Relaxed structures: VTa2NbC4

A uniaxial stress strained VTa2NbC4 along [100]. Positive strain is tensile. Indices refer to the conventional cell of the ordered crystal (Pmm2). The atoms and the rest of the lattice relaxed, so that the only stress is the imposed one.

VTa2NbC4 (Pmm2), relaxed in LDA (GPAW):
{"group": "Pmm2", "cell": {"a": 3.081, "b": 4.347, "c": 6.143}, "sites": [["C", "1b", 0, 0.5, 0.0014], ["C", "1b", 0, 0.5, 0.4984], ["C", "1c", 0.5, 0, 0.243], ["C", "1c", 0.5, 0, 0.7576], ["Nb", "1d", 0.5, 0.5, 0.7565], ["Ta", "1a", 0, 0, 0.5017], ["Ta", "1d", 0.5, 0.5, 0.2434], ["V", "1a", 0, 0, 0.998]]}

VTa2NbC4 (Pmm2), relaxed in r2SCAN+rVV10 (VASP):
{"group": "Pmm2", "cell": {"a": 3.121, "b": 4.398, "c": 6.223}, "sites": [["C", "1b", 0, 0.5, 0.0023], ["C", "1b", 0, 0.5, 0.4979], ["C", "1c", 0.5, 0, 0.2444], ["C", "1c", 0.5, 0, 0.7564], ["Nb", "1d", 0.5, 0.5, 0.7581], ["Ta", "1a", 0, 0, 0.5025], ["Ta", "1d", 0.5, 0.5, 0.2424], ["V", "1a", 0, 0, 0.9961]]}

VTa2NbC4 (Pmm2), -0.75% uniaxial strain along [100], relaxed in r2SCAN (VASP):
{"group": "Pmm2", "cell": {"a": 3.101, "b": 4.408, "c": 6.247}, "sites": [["C", "1b", 0, 0.5, 0.0022], ["C", "1b", 0, 0.5, 0.4977], ["C", "1c", 0.5, 0, 0.2443], ["C", "1c", 0.5, 0, 0.7564], ["Nb", "1d", 0.5, 0.5, 0.758], ["Ta", "1a", 0, 0, 0.5023], ["Ta", "1d", 0.5, 0.5, 0.2422], ["V", "1a", 0, 0, 0.9968]]}

VTa2NbC4 (Pmm2), -0.75% uniaxial strain along [100], relaxed in PBEsol (VASP):
{"group": "Pmm2", "cell": {"a": 3.08, "b": 4.382, "c": 6.206}, "sites": [["C", "1b", 0, 0.5, 0.0014], ["C", "1b", 0, 0.5, 0.4983], ["C", "1c", 0.5, 0, 0.2424], ["C", "1c", 0.5, 0, 0.7582], ["Nb", "1d", 0.5, 0.5, 0.7564], ["Ta", "1a", 0, 0, 0.5018], ["Ta", "1d", 0.5, 0.5, 0.2436], ["V", "1a", 0, 0, 0.998]]}

VTa2NbC4 (Pmm2), -0.75% uniaxial strain along [100], relaxed in LDA (GPAW):
{"group": "Pmm2", "cell": {"a": 3.058, "b": 4.35, "c": 6.161}, "sites": [["C", "1b", 0, 0.5, 0.0013], ["C", "1b", 0, 0.5, 0.4984], ["C", "1c", 0.5, 0, 0.2426], ["C", "1c", 0.5, 0, 0.758], ["Nb", "1d", 0.5, 0.5, 0.7564], ["Ta", "1a", 0, 0, 0.5016], ["Ta", "1d", 0.5, 0.5, 0.2435], ["V", "1a", 0, 0, 0.9982]]}

VTa2NbC4 (Pmm2), -0.75% uniaxial strain along [100], relaxed in r2SCAN+rVV10 (VASP):
{"group": "Pmm2", "cell": {"a": 3.097, "b": 4.402, "c": 6.239}, "sites": [["C", "1b", 0, 0.5, 0.0022], ["C", "1b", 0, 0.5, 0.4979], ["C", "1c", 0.5, 0, 0.2439], ["C", "1c", 0.5, 0, 0.7568], ["Nb", "1d", 0.5, 0.5, 0.7579], ["Ta", "1a", 0, 0, 0.5024], ["Ta", "1d", 0.5, 0.5, 0.2425], ["V", "1a", 0, 0, 0.9962]]}

VTa2NbC4 (Pmm2), -1.5% uniaxial strain along [100], relaxed in r2SCAN (VASP):
{"group": "Pmm2", "cell": {"a": 3.078, "b": 4.413, "c": 6.264}, "sites": [["C", "1b", 0, 0.5, 0.0021], ["C", "1b", 0, 0.5, 0.4978], ["C", "1c", 0.5, 0, 0.2437], ["C", "1c", 0.5, 0, 0.7569], ["Nb", "1d", 0.5, 0.5, 0.7578], ["Ta", "1a", 0, 0, 0.5021], ["Ta", "1d", 0.5, 0.5, 0.2424], ["V", "1a", 0, 0, 0.9971]]}

VTa2NbC4 (Pmm2), -1.5% uniaxial strain along [100], relaxed in PBEsol (VASP):
{"group": "Pmm2", "cell": {"a": 3.057, "b": 4.386, "c": 6.225}, "sites": [["C", "1b", 0, 0.5, 0.0013], ["C", "1b", 0, 0.5, 0.4984], ["C", "1c", 0.5, 0, 0.242], ["C", "1c", 0.5, 0, 0.7585], ["Nb", "1d", 0.5, 0.5, 0.7563], ["Ta", "1a", 0, 0, 0.5017], ["Ta", "1d", 0.5, 0.5, 0.2437], ["V", "1a", 0, 0, 0.9982]]}

VTa2NbC4 (Pmm2), -1.5% uniaxial strain along [100], relaxed in LDA (GPAW):
{"group": "Pmm2", "cell": {"a": 3.035, "b": 4.353, "c": 6.18}, "sites": [["C", "1b", 0, 0.5, 0.0012], ["C", "1b", 0, 0.5, 0.4985], ["C", "1c", 0.5, 0, 0.2422], ["C", "1c", 0.5, 0, 0.7584], ["Nb", "1d", 0.5, 0.5, 0.7564], ["Ta", "1a", 0, 0, 0.5016], ["Ta", "1d", 0.5, 0.5, 0.2436], ["V", "1a", 0, 0, 0.9983]]}

VTa2NbC4 (Pmm2), -1.5% uniaxial strain along [100], relaxed in r2SCAN+rVV10 (VASP):
{"group": "Pmm2", "cell": {"a": 3.074, "b": 4.406, "c": 6.256}, "sites": [["C", "1b", 0, 0.5, 0.0021], ["C", "1b", 0, 0.5, 0.498], ["C", "1c", 0.5, 0, 0.2434], ["C", "1c", 0.5, 0, 0.7573], ["Nb", "1d", 0.5, 0.5, 0.7577], ["Ta", "1a", 0, 0, 0.5022], ["Ta", "1d", 0.5, 0.5, 0.2427], ["V", "1a", 0, 0, 0.9965]]}

VTa2NbC4 (Pmm2), -2.25% uniaxial strain along [100], relaxed in r2SCAN (VASP):
{"group": "Pmm2", "cell": {"a": 3.055, "b": 4.417, "c": 6.281}, "sites": [["C", "1b", 0, 0.5, 0.002], ["C", "1b", 0, 0.5, 0.4978], ["C", "1c", 0.5, 0, 0.2432], ["C", "1c", 0.5, 0, 0.7574], ["Nb", "1d", 0.5, 0.5, 0.7576], ["Ta", "1a", 0, 0, 0.5019], ["Ta", "1d", 0.5, 0.5, 0.2426], ["V", "1a", 0, 0, 0.9975]]}

VTa2NbC4 (Pmm2), -2.25% uniaxial strain along [100], relaxed in PBEsol (VASP):
{"group": "Pmm2", "cell": {"a": 3.033, "b": 4.389, "c": 6.245}, "sites": [["C", "1b", 0, 0.5, 0.0013], ["C", "1b", 0, 0.5, 0.4984], ["C", "1c", 0.5, 0, 0.2416], ["C", "1c", 0.5, 0, 0.7589], ["Nb", "1d", 0.5, 0.5, 0.7563], ["Ta", "1a", 0, 0, 0.5016], ["Ta", "1d", 0.5, 0.5, 0.2437], ["V", "1a", 0, 0, 0.9983]]}

VTa2NbC4 (Pmm2), -2.25% uniaxial strain along [100], relaxed in LDA (GPAW):
{"group": "Pmm2", "cell": {"a": 3.012, "b": 4.357, "c": 6.2}, "sites": [["C", "1b", 0, 0.5, 0.0012], ["C", "1b", 0, 0.5, 0.4985], ["C", "1c", 0.5, 0, 0.2418], ["C", "1c", 0.5, 0, 0.7587], ["Nb", "1d", 0.5, 0.5, 0.7563], ["Ta", "1a", 0, 0, 0.5015], ["Ta", "1d", 0.5, 0.5, 0.2436], ["V", "1a", 0, 0, 0.9983]]}

VTa2NbC4 (Pmm2), -2.25% uniaxial strain along [100], relaxed in r2SCAN+rVV10 (VASP):
{"group": "Pmm2", "cell": {"a": 3.05, "b": 4.411, "c": 6.274}, "sites": [["C", "1b", 0, 0.5, 0.0021], ["C", "1b", 0, 0.5, 0.498], ["C", "1c", 0.5, 0, 0.2429], ["C", "1c", 0.5, 0, 0.7577], ["Nb", "1d", 0.5, 0.5, 0.7575], ["Ta", "1a", 0, 0, 0.502], ["Ta", "1d", 0.5, 0.5, 0.2429], ["V", "1a", 0, 0, 0.9969]]}

VTa2NbC4 (Pmm2), -2.25% uniaxial strain along [100], other dimensions held, relaxed in r2SCAN (VASP):
{"group": "Pmm2", "cell": {"a": 3.055, "b": 4.403, "c": 6.23}, "sites": [["C", "1b", 0, 0.5, 0.0019], ["C", "1b", 0, 0.5, 0.4979], ["C", "1c", 0.5, 0, 0.2429], ["C", "1c", 0.5, 0, 0.7576], ["Nb", "1d", 0.5, 0.5, 0.7573], ["Ta", "1a", 0, 0, 0.5019], ["Ta", "1d", 0.5, 0.5, 0.2428], ["V", "1a", 0, 0, 0.9977]]}

VTa2NbC4 (Pmm2), -2.25% uniaxial strain along [100], other dimensions held, relaxed in PBEsol (VASP):
{"group": "Pmm2", "cell": {"a": 3.033, "b": 4.379, "c": 6.188}, "sites": [["C", "1b", 0, 0.5, 0.0011], ["C", "1b", 0, 0.5, 0.4985], ["C", "1c", 0.5, 0, 0.2413], ["C", "1c", 0.5, 0, 0.7592], ["Nb", "1d", 0.5, 0.5, 0.7559], ["Ta", "1a", 0, 0, 0.5016], ["Ta", "1d", 0.5, 0.5, 0.244], ["V", "1a", 0, 0, 0.9984]]}

VTa2NbC4 (Pmm2), -2.25% uniaxial strain along [100], other dimensions held, relaxed in LDA (GPAW):
{"group": "Pmm2", "cell": {"a": 3.012, "b": 4.347, "c": 6.141}, "sites": [["C", "1b", 0, 0.5, 0.0011], ["C", "1b", 0, 0.5, 0.4986], ["C", "1c", 0.5, 0, 0.2415], ["C", "1c", 0.5, 0, 0.759], ["Nb", "1d", 0.5, 0.5, 0.756], ["Ta", "1a", 0, 0, 0.5014], ["Ta", "1d", 0.5, 0.5, 0.2439], ["V", "1a", 0, 0, 0.9985]]}

VTa2NbC4 (Pmm2), -2.25% uniaxial strain along [100], other dimensions held, relaxed in r2SCAN+rVV10 (VASP):
{"group": "Pmm2", "cell": {"a": 3.05, "b": 4.398, "c": 6.223}, "sites": [["C", "1b", 0, 0.5, 0.0019], ["C", "1b", 0, 0.5, 0.4981], ["C", "1c", 0.5, 0, 0.2426], ["C", "1c", 0.5, 0, 0.758], ["Nb", "1d", 0.5, 0.5, 0.7572], ["Ta", "1a", 0, 0, 0.5019], ["Ta", "1d", 0.5, 0.5, 0.2431], ["V", "1a", 0, 0, 0.9972]]}
